Relaxed structures: InGa2P2As

In InGa2P2As, every Ga atom was replaced by B or Al. Each began in the structure of InGa2P2As, and the atoms and the lattice relaxed within its symmetry.

InGa2P2As (I-4m2), relaxed in PBEsol (VASP):
{"group": "I-4m2", "cell": {"a": 3.996, "c": 17.025}, "sites": [["As", "2d", 0, 0.5, 0.75], ["Ga", "4e", 0, 0, 0.3331], ["In", "2a", 0, 0, 0], ["P", "4f", 0, 0.5, 0.0906]]}

InAl2P2As (I-4m2), held on the lattice of InGa2P2As, relaxed in PBEsol (VASP):
{"group": "I-4m2", "cell": {"a": 3.996, "c": 17.025}, "sites": [["Al", "4e", 0, 0, 0.3333], ["As", "2d", 0, 0.5, 0.75], ["In", "2a", 0, 0, 0], ["P", "4f", 0, 0.5, 0.0906]]}
